Relaxed structures: MgNiO2

One point defect at a time was put into MgNiO2: O vacancy; O interstitial; H interstitial. The perfect cell has 28 atoms. Its lattice was held, and the atoms relaxed.

MgNiO2 (R-3m), spin-polarized, relaxed in r2SCAN (VASP):
{"group": "R-3m", "cell": {"a": 2.971, "c": 14.342}, "sites": [["Mg", "3a", 0, 0, 0], ["Ni", "3b", 0, 0, 0.5], ["O", "6c", 0, 0, 0.251]]}

A neutral O vacancy in MgNiO2 (R-3m), 28-atom cell, spin-polarized, relaxed in r2SCAN (VASP):
{"group": "R3", "cell": {"a": 7.86, "c": 14.342}, "sites": [["Mg", "3a", 0, 0, 0.0006], ["Mg", "9b", 0.0432, 0.8057, 0.6662], ["Mg", "9b", 0.135, 0.4146, 0.0034], ["Ni", "3a", 0, 0, 0.4978], ["Ni", "9b", 0.0459, 0.8223, 0.1718], ["Ni", "9b", 0.1444, 0.4276, 0.4989], ["O", "3a", 0, 0, 0.7481], ["O", "9b", 0.0496, 0.8103, 0.9172], ["O", "9b", 0.0524, 0.8193, 0.4097], ["O", "9b", 0.1399, 0.4269, 0.2502], ["O", "9b", 0.1483, 0.4294, 0.7504]]}

A neutral O vacancy in MgNiO2 (R-3m), 28-atom cell, spin-polarized, relaxed in PBEsol (VASP):
{"group": "R3", "cell": {"a": 7.882, "c": 14.185}, "sites": [["Mg", "3a", 0, 0, 0.0005], ["Mg", "9b", 0.0536, 0.2504, 0.6634], ["Mg", "9b", 0.1392, 0.71, 0.0003], ["Ni", "3a", 0, 0, 0.5016], ["Ni", "9b", 0.0505, 0.239, 0.1678], ["Ni", "9b", 0.1574, 0.7123, 0.4945], ["O", "3a", 0, 0, 0.2513], ["O", "9b", 0.0473, 0.2408, 0.4177], ["O", "9b", 0.0517, 0.2356, 0.9149], ["O", "9b", 0.1426, 0.7163, 0.751], ["O", "9b", 0.153, 0.7194, 0.256]]}

A neutral O interstitial in MgNiO2 (R-3m), 28-atom cell, spin-polarized, relaxed in r2SCAN (VASP):
29
Lattice="1.4853 -4.2878 4.7806 2.9707 3.4303 4.7806 -4.456 0.8576 4.7806" pbc="T T T"
O -0.112 0.108 3.639
O 1.417 -1.862 3.842
Mg -1.554 0.922 4.809
Mg 1.406 0.87 4.83
Mg -0.159 -1.607 4.915
Mg 2.922 3.315 4.896
O -0.002 -3.416 5.941
O -3.041 1.789 5.937
O -1.58 -0.799 6.048
O 2.932 1.702 6.046
O -0.054 1.753 6.005
O 1.365 -0.772 6.064
Ni -1.446 -2.657 7.13
Ni 1.411 -2.529 7.191
Ni 2.851 -0.068 7.152
Ni -0.081 0.062 7.25
Ni -3.026 0.202 7.178
Ni -1.511 2.611 7.219
Ni 1.455 2.567 7.233
O -3.003 -2.343 8.164
O 2.891 -1.772 8.415
O -0.08 -1.681 8.396
O 1.467 0.88 8.441
O -1.502 0.975 8.446
O 0.001 3.382 8.429
Mg 1.468 -0.857 9.559
Mg -1.438 -0.774 9.649
Mg -0.032 1.734 9.633
O 0.006 -0.021 10.717

A neutral O interstitial in MgNiO2 (R-3m), 28-atom cell, spin-polarized, relaxed in PBEsol (VASP):
29
Lattice="1.4895 -4.2997 4.7285 2.9789 3.4398 4.7285 -4.4684 0.8599 4.7285" pbc="T T T"
O -0.114 0.106 3.588
O 1.418 -1.859 3.793
Mg -1.559 0.925 4.76
Mg 1.41 0.869 4.781
Mg -0.165 -1.616 4.872
Mg 2.932 3.324 4.852
O 0 -3.427 5.886
O -3.051 1.799 5.88
O -1.592 -0.797 5.998
O 1.363 -0.774 6.016
O 2.942 1.699 5.995
O -0.052 1.758 5.951
Ni -1.455 -2.665 7.05
Ni 1.417 -2.533 7.11
Ni 2.865 -0.071 7.065
Ni -3.037 0.209 7.099
Ni -1.516 2.617 7.141
Ni -0.083 0.06 7.175
Ni 1.46 2.576 7.155
O -3.013 -2.341 8.062
O 2.906 -1.778 8.311
O -0.079 -1.69 8.288
O 1.47 0.882 8.331
O -1.508 0.977 8.344
O -0.002 3.393 8.325
Mg 1.477 -0.861 9.45
Mg -1.44 -0.778 9.547
Mg -0.032 1.738 9.529
O 0.015 -0.024 10.605

A neutral H interstitial in MgNiO2 (R-3m), 28-atom cell, spin-polarized, relaxed in r2SCAN (VASP):
29
Lattice="1.4853 -4.2878 4.7806 2.9707 3.4303 4.7806 -4.456 0.8576 4.7806" pbc="T T T"
O -0.037 0.007 3.59
Mg -0.058 -1.708 4.802
Mg -1.515 0.888 4.764
Mg 1.446 0.854 4.758
Mg 2.949 3.356 4.848
O 1.445 -0.845 5.924
O -2.982 1.873 5.862
O -0.033 -3.437 5.972
O -1.514 -0.842 5.965
O -0.027 1.726 5.951
O 2.939 1.693 5.978
Ni -2.988 0.218 7.048
Ni 1.461 -2.559 7.143
Ni -1.489 -2.605 7.162
Ni -0.034 0.017 7.157
Ni 2.911 -0.041 7.153
Ni -1.507 2.595 7.157
Ni 1.463 2.561 7.182
H -3.007 -1.023 7.88
O -0.026 -1.697 8.347
O 2.934 -1.73 8.375
O -1.496 0.884 8.375
O 1.467 0.852 8.381
O -0.017 3.419 8.39
O -3.036 -1.934 8.485
Mg -1.484 -0.803 9.535
Mg 1.463 -0.859 9.551
Mg -0.017 1.728 9.575
O -0.01 0.025 10.739

A neutral H interstitial in MgNiO2 (R-3m), 28-atom cell, spin-polarized, relaxed in PBEsol (VASP):
29
Lattice="1.4895 -4.2997 4.7285 2.9789 3.4398 4.7285 -4.4684 0.8599 4.7285" pbc="T T T"
O -0.026 -0.004 3.536
Mg -1.516 0.894 4.707
Mg 1.451 0.859 4.71
Mg -0.061 -1.711 4.76
Mg 2.958 3.365 4.796
O -2.988 1.892 5.808
O -0.032 -3.447 5.922
O -1.53 -0.837 5.926
O 1.447 -0.842 5.874
O -0.025 1.73 5.899
O 2.962 1.699 5.94
Ni -2.992 0.232 6.948
Ni -1.487 -2.616 7.08
Ni 1.468 -2.567 7.066
Ni 2.911 -0.05 7.073
Ni -0.032 0.016 7.082
Ni -1.509 2.604 7.079
Ni 1.467 2.568 7.106
H -3.028 -1.068 7.75
O -0.025 -1.702 8.244
O 2.947 -1.736 8.28
O -1.509 0.885 8.267
O 1.468 0.856 8.284
O -0.015 3.429 8.293
O -3.051 -1.926 8.395
Mg 1.466 -0.862 9.448
Mg -1.49 -0.799 9.427
Mg -0.018 1.731 9.467
O -0.01 0.029 10.635
